Relaxed structures: SnSi7C8

Shear strain was applied to SnSi7C8 between [11-20] and [0001]. The strain is the decrease of the right angle between them, in hundredths of a radian. Indices refer to the conventional cell of the ordered crystal (P3m1). Only the atoms relaxed in the strained cells.

SnSi7C8 (P3m1), +2.25% shear strain between [11-20] and [0001], relaxed in PBE (VASP):
16
Lattice="1.5772 0.0177 2.7319 1.5772 0.0177 -2.7319 0.2335 20.7581 0" pbc="T T T"
C 1.6 2.578 -0.911
Si 1.621 4.482 -0.911
C 1.741 13.295 -0.913
Si 1.767 15.151 -0.912
C 0.002 0.044 0
Si 0.022 1.941 -0.001
C 3.2 5.127 0
Si 3.22 7.024 0.001
C 3.241 10.15 0.001
Sn 0.169 12.327 -0.002
C 0.192 15.755 -0.001
Si 0.212 17.652 0
C 1.643 7.625 0.912
Si 1.662 9.532 0.912
C 1.79 18.289 0.911
Si 1.811 20.193 0.911

SnSi7C8 (P3m1), +4.5% shear strain between [11-20] and [0001], relaxed in PBE (VASP):
16
Lattice="1.5772 0.0355 2.7319 1.5772 0.0355 -2.7319 0.4669 20.7581 0" pbc="T T T"
C 1.621 2.596 -0.913
Si 1.663 4.5 -0.911
C 1.907 13.313 -0.919
Si 1.959 15.168 -0.917
C 0.004 0.044 0.001
C 3.244 5.163 0.001
Si 3.283 7.06 0.006
C 3.326 10.186 0.005
Sn 0.34 12.326 -0.008
C 0.385 15.755 -0.004
Si 0.425 17.652 0.001
C 1.707 7.643 0.918
Si 1.746 9.55 0.917
C 2.003 18.307 0.913
Si 2.045 20.211 0.912
Si 1.62 1.977 2.73

SnSi7C8 (P3m1), +6.75% shear strain between [11-20] and [0001], relaxed in PBE (VASP):
16
Lattice="1.5772 0.0532 2.7319 1.5772 0.0532 -2.7319 0.7004 20.7581 0" pbc="T T T"
C 1.643 2.614 -0.917
Si 1.705 4.518 -0.911
C 2.073 13.33 -0.93
Si 2.151 15.185 -0.924
C 0.006 0.044 0.001
C 3.287 5.198 0.003
Si 3.347 7.096 0.014
C 3.411 10.223 0.012
Sn 0.511 12.325 -0.018
C 0.579 15.755 -0.01
Si 0.638 17.651 0.001
C 1.771 7.662 0.928
Si 1.829 9.567 0.926
C 2.217 18.325 0.915
Si 2.279 20.228 0.914
Si 1.642 1.995 2.727
